Relaxed structures: Co7Cu

A uniaxial stress strained Co7Cu along [001]. Positive strain is tensile. The atoms and the rest of the lattice relaxed, so that the only stress is the imposed one.

Co7Cu (C2/m), -1% uniaxial strain along [001], spin-polarized, relaxed in PBEsol (GPAW):
{"group": "C2/m", "cell": {"a": 7.781, "b": 3.511, "c": 6.909, "beta": 116.27}, "sites": [["Co", "2a", 0, 0, 0], ["Co", "4i", 0.0002, 0.5, 0.2481], ["Co", "4i", 0.2475, 0.5, 0.1206], ["Co", "4i", 0.2485, 0, 0.3712], ["Cu", "2c", 0, 0, 0.5]]}

Co7Cu (C2/m), -0.5% uniaxial strain along [001], spin-polarized, relaxed in PBEsol (GPAW):
{"group": "C2/m", "cell": {"a": 7.776, "b": 3.504, "c": 6.944, "beta": 116.43}, "sites": [["Co", "2a", 0, 0, 0], ["Co", "4i", 0.0003, 0.5, 0.2481], ["Co", "4i", 0.2475, 0.5, 0.1206], ["Co", "4i", 0.2484, 0, 0.371], ["Cu", "2c", 0, 0, 0.5]]}

Co7Cu (C2/m), +0.5% uniaxial strain along [001], spin-polarized, relaxed in PBEsol (GPAW):
{"group": "C2/m", "cell": {"a": 7.766, "b": 3.491, "c": 7.014, "beta": 116.75}, "sites": [["Co", "2a", 0, 0, 0], ["Co", "4i", 0.0005, 0.5, 0.2482], ["Co", "4i", 0.2476, 0.5, 0.1204], ["Co", "4i", 0.2481, 0, 0.3708], ["Cu", "2c", 0, 0, 0.5]]}

Co7Cu (C2/m), +1% uniaxial strain along [001], spin-polarized, relaxed in PBEsol (GPAW):
{"group": "C2/m", "cell": {"a": 7.763, "b": 3.485, "c": 7.049, "beta": 116.9}, "sites": [["Co", "2a", 0, 0, 0], ["Co", "4i", 0.0006, 0.5, 0.2482], ["Co", "4i", 0.2476, 0.5, 0.1204], ["Co", "4i", 0.248, 0, 0.3706], ["Cu", "2c", 0, 0, 0.5]]}

Co7Cu (C2/m), +1% uniaxial strain along [001], other dimensions held, spin-polarized, relaxed in PBEsol (GPAW):
{"group": "C2/m", "cell": {"a": 7.786, "b": 3.498, "c": 7.049, "beta": 116.82}, "sites": [["Co", "2a", 0, 0, 0], ["Co", "4i", 0.0006, 0.5, 0.2481], ["Co", "4i", 0.2475, 0.5, 0.1203], ["Co", "4i", 0.248, 0, 0.3706], ["Cu", "2c", 0, 0, 0.5]]}
